Relaxed structures: SiC

The amount of Ga in SiC was varied, by putting it in place of one Si atom (site 2 of 7) in cells of 42 and 14 atoms. In each cell the atoms and the lattice relaxed.

Ga substituting for Si (site 2 of 7) in SiC (R3m), 4.76% Ga, relaxed in PBEsol (VASP):
42
Lattice="-0.0002 5.3512 -0.0004 -4.6345 2.6757 -0.0008 -1.5424 0.8905 17.683" pbc="T T T"
Si -1.553 2.681 0.012
Si -3.081 5.356 0.012
Si -4.634 8.016 0.011
C -1.538 0.896 0.654
C -3.097 3.571 0.653
C -4.635 6.235 0.653
Si -1.541 0.893 2.539
Si -3.092 3.569 2.538
Si -4.634 6.239 2.538
C -3.089 1.783 3.161
C -4.633 4.459 3.168
C -1.544 4.459 3.161
Si -3.089 1.783 5.057
Si -4.633 4.459 5.061
Si -1.544 4.459 5.057
C -1.545 0.892 5.686
C -3.088 3.567 5.686
C -4.634 6.243 5.685
Si -1.544 0.893 7.579
Si -3.087 3.566 7.579
Si -4.635 6.242 7.579
C -4.633 2.675 8.194
C -1.543 2.675 8.205
C -3.089 5.35 8.194
Si -4.633 2.675 10.09
Si -1.543 2.675 10.107
Si -3.088 5.35 10.09
C -4.624 4.454 10.705
C -1.544 4.469 10.705
C -3.098 7.129 10.705
Si -3.088 1.783 12.614
Si -4.634 4.459 12.614
Si -1.544 4.458 12.614
C -1.544 2.675 13.15
C -4.633 2.675 13.255
C -3.088 5.35 13.255
Si -4.633 2.675 15.16
Ga -1.543 2.675 15.151
Si -3.088 5.35 15.16
C -3.168 3.612 15.831
C -1.544 6.151 15.831
C -4.554 6.288 15.83

Ga substituting for Si (site 2 of 7) in SiC (R3m), 14.3% Ga, spin-polarized, relaxed in PBEsol (VASP):
14
Lattice="-1.5448 2.6757 0 1.5448 2.6757 0 -1.5448 -0.8919 -17.9715" pbc="T T T"
Si 0 1.784 -17.861
C -1.545 2.676 -17.219
Si -1.545 2.676 -15.33
C -1.545 0.892 -14.708
Si -1.545 0.892 -12.81
C -1.545 2.676 -12.183
Si -1.545 2.676 -10.289
C 0 1.784 -9.668
Si 0 1.784 -7.771
C 0 3.568 -7.155
Si 0 3.568 -5.246
C 0 1.784 -4.642
Ga 0 1.784 -2.655
C -1.545 2.676 -1.743
